Relaxed structures: HfPtSi

Films of HfPtSi were cut with (001) or (010) faces. Each has the bulk's composition, and bare surfaces. The in-plane lattice was held at the bulk's, and all atoms relaxed.

The (001) surface of HfPtSi (Pnma), 11.3 Å film, relaxed in PBEsol (VASP):
18
Lattice="6.525 0 0 0 3.8649 0 0 0 23.1642" pbc="T T F"
Si 5.176 0.966 6.75
Hf 3.078 2.899 6.655
Pt 1.078 0.966 7.382
Pt 5.519 2.899 8.315
Si 1.483 2.899 8.784
Hf 3.474 0.966 9.146
Hf 0.144 0.966 10.288
Si 4.822 2.899 10.651
Pt 2.327 2.899 11.084
Pt 4.198 0.966 12.08
Si 1.703 0.966 12.513
Hf 6.381 2.899 12.876
Hf 3.052 2.899 14.018
Si 5.042 0.966 14.38
Pt 1.006 0.966 14.849
Pt 5.447 2.899 15.783
Si 1.349 2.899 16.414
Hf 3.447 0.966 16.51
